Relaxed structures: ZrTa2C3

One point defect at a time was put into ZrTa2C3: C vacancy (site 1 of 4); C vacancy (site 4 of 4); C interstitial. The perfect cell has 24 atoms. Its lattice was held, and the atoms relaxed.

ZrTa2C3 (Pmmm), relaxed in PBE (VASP):
{"group": "Pmmm", "cell": {"a": 3.215, "b": 4.548, "c": 9.647}, "sites": [["C", "1d", 0.5, 0, 0.5], ["C", "1e", 0, 0.5, 0], ["C", "2r", 0, 0.5, 0.34], ["C", "2s", 0.5, 0, 0.168], ["Ta", "1a", 0, 0, 0], ["Ta", "1h", 0.5, 0.5, 0.5], ["Ta", "2q", 0, 0, 0.3351], ["Zr", "2t", 0.5, 0.5, 0.1695]]}

A neutral C vacancy (site 1 of 4) in ZrTa2C3 (Pmmm), 24-atom cell, relaxed in PBE (VASP):
{"group": "Fmmm", "cell": {"a": 6.43, "b": 9.096, "c": 19.294}, "sites": [["C", "4a", 0, 0, 0], ["C", "8f", 0.25, 0.25, 0.25], ["C", "8i", 0, 0, 0.1691], ["C", "8i", 0, 0, 0.3301], ["C", "16j", 0.25, 0.25, 0.0833], ["Ta", "8d", 0.25, 0, 0.25], ["Ta", "8h", 0, 0.2318, 0], ["Ta", "16m", 0, 0.2457, 0.3347], ["Zr", "16n", 0.2483, 0, 0.0873]]}

A neutral C vacancy (site 4 of 4) in ZrTa2C3 (Pmmm), 24-atom cell, relaxed in PBE (VASP):
{"group": "Fmmm", "cell": {"a": 6.43, "b": 9.096, "c": 19.294}, "sites": [["C", "4b", 0, 0, 0.5], ["C", "8f", 0.25, 0.25, 0.25], ["C", "8i", 0, 0, 0.1655], ["C", "8i", 0, 0, 0.335], ["C", "16j", 0.25, 0.25, 0.0796], ["Ta", "8d", 0.25, 0, 0.25], ["Ta", "8h", 0, 0.2327, 0.5], ["Ta", "16n", 0.2426, 0, 0.4143], ["Zr", "16m", 0, 0.2465, 0.1642]]}

A neutral C interstitial in ZrTa2C3 (Pmmm), 24-atom cell, relaxed in PBE (VASP):
25
Lattice="-3.2149 4.548 0 -3.2149 -4.548 0 -3.2149 0 9.6468" pbc="T T T"
C -4.35 0 1.196
Zr -4.819 -2.27 1.632
C -1.608 0 1.618
Zr -4.819 2.27 1.632
C -5.299 0 2.041
C -3.268 -2.231 3.312
Ta -3.173 0 3.331
C -3.268 2.231 3.312
Ta -6.692 0 3.407
Ta -4.873 -2.212 4.838
C -4.862 0 4.836
Ta -4.873 2.212 4.838
C -1.707 0 4.936
C -6.434 -2.264 6.367
Ta -6.453 0 6.423
Ta -3.211 0 6.424
C -6.434 2.264 6.367
C -4.727 0 7.927
Zr -4.779 -2.294 7.993
C -8 0 8.002
Zr -4.779 2.294 7.993
Ta -6.176 0 9.476
Ta -3.223 0 9.547
C -6.366 -2.325 9.616
C -6.366 2.325 9.616
